Relaxed structures: FeSi2

The amount of Co in FeSi2 was varied, by putting it in place of one Fe atom in cells of 24 and 12 atoms. In each cell the atoms and the lattice relaxed.

FeSi2 (P4/mmm), relaxed in LDA (CP2K):
{"group": "P4/mmm", "cell": {"a": 2.659, "c": 5.065}, "sites": [["Fe", "1a", 0, 0, 0], ["Si", "2h", 0.5, 0.5, 0.2719]]}

Co substituting for Fe in FeSi2 (P4/mmm), 12.5% Co, spin-polarized, relaxed in PBEsol (our DFT code):
{"group": "I4/mmm", "cell": {"a": 7.571, "c": 10.218}, "sites": [["Co", "2a", 0, 0, 0], ["Fe", "2b", 0, 0, 0.5], ["Fe", "4c", 0, 0.5, 0], ["Fe", "8h", 0.2499, 0.2499, 0.5], ["Si", "16n", 0, 0.2495, 0.3641], ["Si", "16n", 0, 0.2512, 0.1363]]}

Co substituting for Fe in FeSi2 (P4/mmm), 25% Co, spin-polarized, relaxed in PBEsol (our DFT code):
{"group": "I4/mmm", "cell": {"a": 5.358, "c": 10.22}, "sites": [["Co", "2a", 0, 0, 0], ["Fe", "2b", 0, 0, 0.5], ["Fe", "4c", 0, 0.5, 0], ["Si", "16m", 0.2495, 0.2495, 0.3638]]}

Co substituting for Fe in FeSi2 (P4/mmm), 25% Co, spin-polarized, relaxed in LDA (CP2K):
{"group": "I4/mmm", "cell": {"a": 5.323, "c": 10.134}, "sites": [["Co", "2a", 0, 0, 0], ["Fe", "2b", 0, 0, 0.5], ["Fe", "4c", 0, 0.5, 0], ["Si", "16m", 0.2495, 0.2495, 0.3638]]}
